Relaxed structures: Au2CuIn3Sn6

Biaxial strain was applied to Au2CuIn3Sn6 in the (0001) plane. Positive strain is tensile. The atoms and the rest of the lattice relaxed, so that the only stress is the imposed one.

Au2CuIn3Sn6 (P3m1), -0.8% biaxial strain in the (0001) plane, relaxed in PBEsol (GPAW):
{"group": "P3m1", "cell": {"a": 4.332, "c": 17.883}, "sites": [["Au", "1a", 0, 0, 0.6836], ["Au", "1a", 0, 0, 0.8427], ["Cu", "1a", 0, 0, 0.9887], ["In", "1a", 0, 0, 0.1409], ["In", "1a", 0, 0, 0.3277], ["In", "1a", 0, 0, 0.5166], ["Sn", "1b", "1/3", "2/3", 0.0443], ["Sn", "1b", "1/3", "2/3", 0.4254], ["Sn", "1b", "1/3", "2/3", 0.7631], ["Sn", "1c", "2/3", "1/3", 0.2309], ["Sn", "1c", "2/3", "1/3", 0.616], ["Sn", "1c", "2/3", "1/3", 0.9202]]}

Au2CuIn3Sn6 (P3m1), +0.8% biaxial strain in the (0001) plane, relaxed in PBEsol (GPAW):
{"group": "P3m1", "cell": {"a": 4.402, "c": 17.612}, "sites": [["Au", "1a", 0, 0, 0.6823], ["Au", "1a", 0, 0, 0.8422], ["Cu", "1a", 0, 0, 0.9893], ["In", "1a", 0, 0, 0.1419], ["In", "1a", 0, 0, 0.3284], ["In", "1a", 0, 0, 0.5162], ["Sn", "1b", "1/3", "2/3", 0.0441], ["Sn", "1b", "1/3", "2/3", 0.4263], ["Sn", "1b", "1/3", "2/3", 0.7624], ["Sn", "1c", "2/3", "1/3", 0.2312], ["Sn", "1c", "2/3", "1/3", 0.6161], ["Sn", "1c", "2/3", "1/3", 0.9195]]}

Au2CuIn3Sn6 (P3m1), +1.6% biaxial strain in the (0001) plane, relaxed in PBEsol (GPAW):
{"group": "P3m1", "cell": {"a": 4.437, "c": 17.5}, "sites": [["Au", "1a", 0, 0, 0.6819], ["Au", "1a", 0, 0, 0.8421], ["Cu", "1a", 0, 0, 0.9896], ["In", "1a", 0, 0, 0.1423], ["In", "1a", 0, 0, 0.3285], ["In", "1a", 0, 0, 0.5161], ["Sn", "1b", "1/3", "2/3", 0.0438], ["Sn", "1b", "1/3", "2/3", 0.4265], ["Sn", "1b", "1/3", "2/3", 0.7621], ["Sn", "1c", "2/3", "1/3", 0.2313], ["Sn", "1c", "2/3", "1/3", 0.6165], ["Sn", "1c", "2/3", "1/3", 0.9193]]}

Au2CuIn3Sn6 (P3m1), +1.6% biaxial strain in the (0001) plane, other dimensions held, relaxed in PBEsol (GPAW):
{"group": "P3m1", "cell": {"a": 4.437, "c": 17.74}, "sites": [["Au", "1a", 0, 0, 0.6828], ["Au", "1a", 0, 0, 0.8423], ["Cu", "1a", 0, 0, 0.9889], ["In", "1a", 0, 0, 0.1412], ["In", "1a", 0, 0, 0.3282], ["In", "1a", 0, 0, 0.5168], ["Sn", "1b", "1/3", "2/3", 0.0429], ["Sn", "1b", "1/3", "2/3", 0.4268], ["Sn", "1b", "1/3", "2/3", 0.7628], ["Sn", "1c", "2/3", "1/3", 0.2303], ["Sn", "1c", "2/3", "1/3", 0.6179], ["Sn", "1c", "2/3", "1/3", 0.9191]]}
